Relaxed structures: Sc2ZnAl3

The amount of Li in Sc2ZnAl3 was varied, by putting it in place of one Zn atom in cells of 48 and 24 atoms. In each cell the atoms and the lattice relaxed.

Sc2ZnAl3 (Pmm2), relaxed in PBEsol:
{"group": "Pmm2", "cell": {"a": 3.157, "b": 4.404, "c": 7.606}, "sites": [["Al", "1c", 0.5, 0, 0.3381], ["Al", "1d", 0.5, 0.5, 0.1648], ["Al", "1d", 0.5, 0.5, 0.8258], ["Sc", "1a", 0, 0, 0.9995], ["Sc", "1b", 0, 0.5, 0.4974], ["Zn", "1c", 0.5, 0, 0.6671]]}

Sc2ZnAl3 (Pmm2), relaxed in HSE06:
{"group": "Pmm2", "cell": {"a": 3.19, "b": 4.441, "c": 7.661}, "sites": [["Al", "1c", 0.5, 0, 0.3372], ["Al", "1d", 0.5, 0.5, 0.1649], ["Al", "1d", 0.5, 0.5, 0.8267], ["Sc", "1a", 0, 0, 0.0021], ["Sc", "1b", 0, 0.5, 0.4951], ["Zn", "1c", 0.5, 0, 0.6668]]}

Li substituting for Zn in Sc2ZnAl3 (Pmm2), 12.5% Li, relaxed in r2SCAN:
{"group": "Fmm2", "cell": {"a": 12.773, "b": 17.697, "c": 15.297}, "sites": [["Al", "4a", 0, 0, 0.4557], ["Al", "4a", 0, 0, 0.9558], ["Al", "8b", 0.25, 0.25, 0.4563], ["Al", "8c", 0, 0.1246, 0.2121], ["Al", "8c", 0, 0.1247, 0.0433], ["Al", "8c", 0, 0.1252, 0.5427], ["Al", "8c", 0, 0.1255, 0.7116], ["Al", "8c", 0, 0.2498, 0.4562], ["Al", "8d", 0.2472, 0, 0.9553], ["Al", "16e", 0.247, 0.1245, 0.712], ["Al", "16e", 0.2498, 0.1249, 0.0429], ["Li", "4a", 0, 0, 0.7911], ["Sc", "8d", 0.125, 0, 0.1258], ["Sc", "8d", 0.1251, 0, 0.6225], ["Sc", "16e", 0.1247, 0.1268, 0.8774], ["Sc", "16e", 0.125, 0.2491, 0.1248], ["Sc", "16e", 0.1253, 0.1251, 0.3767], ["Zn", "4a", 0, 0, 0.2917], ["Zn", "8b", 0.25, 0.25, 0.2913], ["Zn", "8c", 0, 0.2492, 0.2914], ["Zn", "8d", 0.2446, 0, 0.2915]]}

Li substituting for Zn in Sc2ZnAl3 (Pmm2), 12.5% Li, relaxed in PBEsol:
{"group": "Fmm2", "cell": {"a": 12.615, "b": 17.645, "c": 15.255}, "sites": [["Al", "4a", 0, 0, 0.4556], ["Al", "4a", 0, 0, 0.9553], ["Al", "8b", 0.25, 0.25, 0.4562], ["Al", "8c", 0, 0.1246, 0.0432], ["Al", "8c", 0, 0.1246, 0.2122], ["Al", "8c", 0, 0.1252, 0.5428], ["Al", "8c", 0, 0.1252, 0.7119], ["Al", "8c", 0, 0.2498, 0.4561], ["Al", "8d", 0.2473, 0, 0.9552], ["Al", "16e", 0.2471, 0.1246, 0.7121], ["Al", "16e", 0.2499, 0.1249, 0.0429], ["Li", "4a", 0, 0, 0.7911], ["Sc", "8d", 0.125, 0, 0.1259], ["Sc", "8d", 0.1252, 0, 0.6228], ["Sc", "16e", 0.1248, 0.1268, 0.8772], ["Sc", "16e", 0.125, 0.2492, 0.125], ["Sc", "16e", 0.1252, 0.1251, 0.3765], ["Zn", "4a", 0, 0, 0.2917], ["Zn", "8b", 0.25, 0.25, 0.2913], ["Zn", "8c", 0, 0.2493, 0.2913], ["Zn", "8d", 0.2446, 0, 0.2915]]}

Li substituting for Zn in Sc2ZnAl3 (Pmm2), 12.5% Li, relaxed in HSE06:
{"group": "Fmm2", "cell": {"a": 12.787, "b": 17.757, "c": 15.35}, "sites": [["Al", "4a", 0, 0, 0.4562], ["Al", "4a", 0, 0, 0.9554], ["Al", "8b", 0.25, 0.25, 0.4567], ["Al", "8c", 0, 0.1246, 0.0433], ["Al", "8c", 0, 0.1246, 0.2117], ["Al", "8c", 0, 0.1247, 0.7116], ["Al", "8c", 0, 0.1252, 0.5428], ["Al", "8c", 0, 0.2499, 0.4567], ["Al", "8d", 0.2474, 0, 0.9559], ["Al", "16e", 0.2468, 0.1245, 0.7116], ["Al", "16e", 0.2497, 0.1249, 0.0429], ["Li", "4a", 0, 0, 0.7911], ["Sc", "8d", 0.1249, 0, 0.1249], ["Sc", "8d", 0.125, 0, 0.6222], ["Sc", "16e", 0.1247, 0.1265, 0.8779], ["Sc", "16e", 0.1249, 0.2493, 0.1241], ["Sc", "16e", 0.1252, 0.1252, 0.3774], ["Zn", "4a", 0, 0, 0.2917], ["Zn", "8b", 0.25, 0.25, 0.2913], ["Zn", "8c", 0, 0.2494, 0.2912], ["Zn", "8d", 0.2439, 0, 0.2915]]}

Li substituting for Zn in Sc2ZnAl3 (Pmm2), 25% Li, relaxed in r2SCAN:
{"group": "Fmm2", "cell": {"a": 8.895, "b": 12.714, "c": 15.344}, "sites": [["Al", "4a", 0, 0, 0.2942], ["Al", "4a", 0, 0, 0.7934], ["Al", "8b", 0.25, 0.25, 0.0378], ["Al", "8b", 0.25, 0.25, 0.2073], ["Al", "8c", 0, 0.2461, 0.2943], ["Al", "8d", 0.2492, 0, 0.2069], ["Al", "8d", 0.2498, 0, 0.038], ["Li", "4a", 0, 0, 0.4587], ["Sc", "8c", 0, 0.1242, 0.125], ["Sc", "8c", 0, 0.1257, 0.6272], ["Sc", "16e", 0.2461, 0.125, 0.8723], ["Zn", "4a", 0, 0, 0.9588], ["Zn", "8c", 0, 0.2455, 0.9589]]}

Li substituting for Zn in Sc2ZnAl3 (Pmm2), 25% Li, relaxed in PBEsol:
{"group": "Fmm2", "cell": {"a": 8.868, "b": 12.556, "c": 15.301}, "sites": [["Al", "4a", 0, 0, 0.2947], ["Al", "4a", 0, 0, 0.7936], ["Al", "8b", 0.25, 0.25, 0.0377], ["Al", "8b", 0.25, 0.25, 0.2072], ["Al", "8c", 0, 0.2461, 0.2945], ["Al", "8d", 0.2491, 0, 0.2069], ["Al", "8d", 0.2497, 0, 0.5377], ["Li", "4a", 0, 0, 0.4587], ["Sc", "8c", 0, 0.1242, 0.1248], ["Sc", "8c", 0, 0.1258, 0.627], ["Sc", "16e", 0.2461, 0.1251, 0.8725], ["Zn", "4a", 0, 0, 0.9588], ["Zn", "8c", 0, 0.245, 0.9589]]}

Li substituting for Zn in Sc2ZnAl3 (Pmm2), 25% Li, relaxed in HSE06:
{"group": "Fmm2", "cell": {"a": 8.923, "b": 12.725, "c": 15.392}, "sites": [["Al", "4a", 0, 0, 0.2947], ["Al", "4a", 0, 0, 0.7932], ["Al", "8b", 0.25, 0.25, 0.0381], ["Al", "8b", 0.25, 0.25, 0.2072], ["Al", "8c", 0, 0.247, 0.2938], ["Al", "8d", 0.2489, 0, 0.538], ["Al", "8d", 0.249, 0, 0.2068], ["Li", "4a", 0, 0, 0.4587], ["Sc", "8c", 0, 0.124, 0.126], ["Sc", "8c", 0, 0.1255, 0.6276], ["Sc", "16e", 0.247, 0.1249, 0.8716], ["Zn", "4a", 0, 0, 0.9592], ["Zn", "8c", 0, 0.2462, 0.9589]]}
